Al4TeSeS2 (Fmm2)

This crystal was derived from In4TeSeS2 (Fmm2; itself made from InTe by substitution) by replacing In by Al.

How was it computed?
VASP relaxed the cell in PBEsol, with PBE PAW potentials (Al, S, Se, Te), a 450 eV cutoff, Gaussian smearing of 0.1 eV.

Computing times, on virtual CPUs of a shared server
Method | k-points | One run
PBEsol (VASP) | 7×7×7 | 2.8 min on 1 CPU
One run is the wall time to compute the 8-atom cell from scratch, at fixed geometry with those k-points, plus any analysis of its bands, orbitals and charges, which differs between methods.

A machine-learned potential finds that this structure, once disturbed, distorts and gains at least 97 meV per atom. The density of states is a broadened average over interpolated bands, and can be 20% or more from the value at the Fermi level itself. The formation energy's elemental references include the S8 molecule.

What does the calculation predict?
Property | PBEsol
Formation energy (eV/atom) | −0.426
Volume per atom (Å³) | 22.57
Density of states at E_F (states/eV per atom) | 0.10

It has no band gap in PBEsol. The machine-learned potential SevenNet-0 has no result, as it relaxes the crystal to another structure.

Where are the atoms?
The crystal is orthorhombic (Fmm2). Its primitive cell in JSON:
{"lattice_angstrom": [[0.0, 5.3805, 5.566], [3.0144, 0.0, 5.566], [3.0144, 5.3805, 0.0]], "species": ["S", "S", "Se", "Al", "Al", "Al", "Al", "Te"], "fractional": [[0.1518, 0.8233, 0.1767], [0.8233, 0.1518, 0.8482], [0.3266, 0.3266, 0.6734], [0.7715, 0.7715, 0.7285], [0.2715, 0.2715, 0.2285], [0.7531, 0.2262, 0.2469], [0.2262, 0.7531, 0.7738], [0.6759, 0.6759, 0.3241]]}